Relaxed structures: PdCu3

A uniaxial stress strained PdCu3 along [110]. Positive strain is tensile. The atoms and the rest of the lattice relaxed, so that the only stress is the imposed one.

PdCu3 (Pm-3m), relaxed in OFR2 (VASP):
{"group": "Pm-3m", "cell": {"a": 3.656}, "sites": [["Cu", "3c", 0, 0.5, 0.5], ["Pd", "1a", 0, 0, 0]]}

PdCu3 (Pm-3m), -1.5% uniaxial strain along [110], relaxed in r2SCAN (VASP):
{"group": "Cmmm", "cell": {"a": 5.122, "b": 5.203, "c": 3.712}, "sites": [["Cu", "2b", 0, 0.5, 0], ["Cu", "4f", 0.25, 0.25, 0.5], ["Pd", "2a", 0, 0, 0]]}

PdCu3 (Pm-3m), -1.5% uniaxial strain along [110], relaxed in PBEsol (VASP):
{"group": "Cmmm", "cell": {"a": 5.093, "b": 5.17, "c": 3.693}, "sites": [["Cu", "2b", 0, 0.5, 0], ["Cu", "4f", 0.25, 0.25, 0.5], ["Pd", "2a", 0, 0, 0]]}

PdCu3 (Pm-3m), -1.5% uniaxial strain along [110], relaxed in OFR2 (VASP):
{"group": "Cmmm", "cell": {"a": 5.093, "b": 5.165, "c": 3.696}, "sites": [["Cu", "2b", 0, 0.5, 0], ["Cu", "4f", 0.25, 0.25, 0.5], ["Pd", "2a", 0, 0, 0]]}

PdCu3 (Pm-3m), -0.75% uniaxial strain along [110], relaxed in r2SCAN (VASP):
{"group": "Cmmm", "cell": {"a": 5.161, "b": 5.202, "c": 3.695}, "sites": [["Cu", "2b", 0, 0.5, 0], ["Cu", "4f", 0.25, 0.25, 0.5], ["Pd", "2a", 0, 0, 0]]}

PdCu3 (Pm-3m), -0.75% uniaxial strain along [110], relaxed in PBEsol (VASP):
{"group": "Cmmm", "cell": {"a": 5.132, "b": 5.171, "c": 3.674}, "sites": [["Cu", "2b", 0, 0.5, 0], ["Cu", "4f", 0.25, 0.25, 0.5], ["Pd", "2a", 0, 0, 0]]}

PdCu3 (Pm-3m), -0.75% uniaxial strain along [110], relaxed in OFR2 (VASP):
{"group": "Cmmm", "cell": {"a": 5.132, "b": 5.168, "c": 3.676}, "sites": [["Cu", "2b", 0, 0.5, 0], ["Cu", "4f", 0.25, 0.25, 0.5], ["Pd", "2a", 0, 0, 0]]}

PdCu3 (Pm-3m), +0.75% uniaxial strain along [110], relaxed in r2SCAN (VASP):
{"group": "Cmmm", "cell": {"a": 5.199, "b": 5.239, "c": 3.659}, "sites": [["Cu", "2b", 0, 0.5, 0], ["Cu", "4f", 0.25, 0.25, 0.5], ["Pd", "2a", 0, 0, 0]]}

PdCu3 (Pm-3m), +0.75% uniaxial strain along [110], relaxed in PBEsol (VASP):
{"group": "Cmmm", "cell": {"a": 5.17, "b": 5.209, "c": 3.638}, "sites": [["Cu", "2b", 0, 0.5, 0], ["Cu", "4f", 0.25, 0.25, 0.5], ["Pd", "2a", 0, 0, 0]]}

PdCu3 (Pm-3m), +0.75% uniaxial strain along [110], relaxed in OFR2 (VASP):
{"group": "Cmmm", "cell": {"a": 5.173, "b": 5.21, "c": 3.635}, "sites": [["Cu", "2b", 0, 0.5, 0], ["Cu", "4f", 0.25, 0.25, 0.5], ["Pd", "2a", 0, 0, 0]]}

PdCu3 (Pm-3m), +1.5% uniaxial strain along [110], relaxed in r2SCAN (VASP):
{"group": "Cmmm", "cell": {"a": 5.199, "b": 5.278, "c": 3.64}, "sites": [["Cu", "2b", 0, 0.5, 0], ["Cu", "4f", 0.25, 0.25, 0.5], ["Pd", "2a", 0, 0, 0]]}

PdCu3 (Pm-3m), +1.5% uniaxial strain along [110], relaxed in PBEsol (VASP):
{"group": "Cmmm", "cell": {"a": 5.171, "b": 5.248, "c": 3.618}, "sites": [["Cu", "2b", 0, 0.5, 0], ["Cu", "4f", 0.25, 0.25, 0.5], ["Pd", "2a", 0, 0, 0]]}

PdCu3 (Pm-3m), +1.5% uniaxial strain along [110], relaxed in OFR2 (VASP):
{"group": "Cmmm", "cell": {"a": 5.175, "b": 5.249, "c": 3.613}, "sites": [["Cu", "2b", 0, 0.5, 0], ["Cu", "4f", 0.25, 0.25, 0.5], ["Pd", "2a", 0, 0, 0]]}

PdCu3 (Pm-3m), +1.5% uniaxial strain along [110], other dimensions held, relaxed in r2SCAN (VASP):
{"group": "Cmmm", "cell": {"a": 5.2, "b": 5.278, "c": 3.677}, "sites": [["Cu", "2b", 0, 0.5, 0], ["Cu", "4f", 0.25, 0.25, 0.5], ["Pd", "2a", 0, 0, 0]]}

PdCu3 (Pm-3m), +1.5% uniaxial strain along [110], other dimensions held, relaxed in PBEsol (VASP):
{"group": "Cmmm", "cell": {"a": 5.17, "b": 5.248, "c": 3.656}, "sites": [["Cu", "2b", 0, 0.5, 0], ["Cu", "4f", 0.25, 0.25, 0.5], ["Pd", "2a", 0, 0, 0]]}

PdCu3 (Pm-3m), +1.5% uniaxial strain along [110], other dimensions held, relaxed in OFR2 (VASP):
{"group": "Cmmm", "cell": {"a": 5.171, "b": 5.249, "c": 3.656}, "sites": [["Cu", "2b", 0, 0.5, 0], ["Cu", "4f", 0.25, 0.25, 0.5], ["Pd", "2a", 0, 0, 0]]}
